Computed properties of NbSn2S6 (R-3)

The starting structure is that of SnS2 (P-3m1), with 1/3 of the Sn replaced by Nb in one ordered arrangement.

Method
Structure relaxed by r2SCAN+rVV10 in our DFT code. Also run on that structure: RPA@r2SCAN (VASP). Relaxed separately: rVV10 (our DFT code).

Computing times, on virtual CPUs of a shared AMD EPYC server
Method | k-points | One run
r2SCAN+rVV10 (our DFT code) | 6×6×6 | 54 s on 1 CPU
r2SCAN+rVV10 (VASP) | 6×6×6 | not given
rVV10 (our DFT code) | 6×6×6 | 30 s on 1 CPU
MS-B86bl (VASP) | 6×6×6 | not given
r2SCAN (our DFT code) | 6×6×6 | 1.7 min on 1 CPU
HSE06 (our DFT code) | 6×6×6 | 1.8 min on 6 CPUs
RPA@r2SCAN (VASP) | n/a | not given
PBEsol+DMFT (w2dynamics) | 6×6×6 | not given
One run is the wall time to compute the 9-atom cell from scratch, at fixed geometry with those k-points, plus any analysis of its bands, orbitals and charges, which differs between methods. The RPA's time for a cell covers about twenty starts of its program, on the primitive cell and several k-meshes, which count as one run. DMFT's k-points and times are for primitive cells, which can have fewer atoms, and one run covers its bands and all the iterations of its loop.

The formation energy's elemental references include the S8 molecule. The RPA's numerical error is about 5 meV per atom in a crystal with a clear gap and 15 in one without, or at times three times that, so it doesn't resolve smaller differences. The density of states is a broadened average over interpolated bands, and can be 20% or more from the value at the Fermi level itself.

Structure
The crystal is trigonal (R-3). Its primitive cell in fractional coordinates:
a, b, c = 6.888, 6.888, 6.888 Å; α, β, γ = 54.85°, 54.85°, 54.85°
S 0.239 0.9185 0.5978
S 0.761 0.0815 0.4022
S 0.9185 0.5978 0.239
S 0.4022 0.761 0.0815
S 0.5978 0.239 0.9185
S 0.0815 0.4022 0.761
Nb 0 0 0
Sn 0.6666 0.6666 0.6666
Sn 0.3334 0.3334 0.3334

Properties
Formation energy (eV/atom): r2SCAN+rVV10 gives −0.754, rVV10 gives −0.667, RPA@r2SCAN gives −0.732
Volume per atom (Å³): r2SCAN+rVV10 gives 22.60, rVV10 gives 23.13
Bulk modulus (GPa): rVV10 gives 37
Density of states at E_F (states/eV per atom): r2SCAN+rVV10 gives 0.25, rVV10 gives 0.31
Shear modulus (GPa): rVV10 gives 20

It has no band gap in r2SCAN+rVV10, and the states at the Fermi level are mainly Nb d and S p. It has none in HSE06 either. Dynamical mean-field theory (PBEsol+DMFT in w2dynamics; U = 3 eV and J = 0.48 eV on Nb d; a static U of 3 eV on S p) describes the paramagnet at 600 K. Such results depend on U and J, and some true Mott insulators stay metals. The paramagnet is a Fermi liquid. It has a mass enhancement of 1.1 and no large unscreened d moment.

Stability
At 0 K, rVV10 finds it unstable, with imaginary vibration at the zone centre (down to 103i cm⁻¹).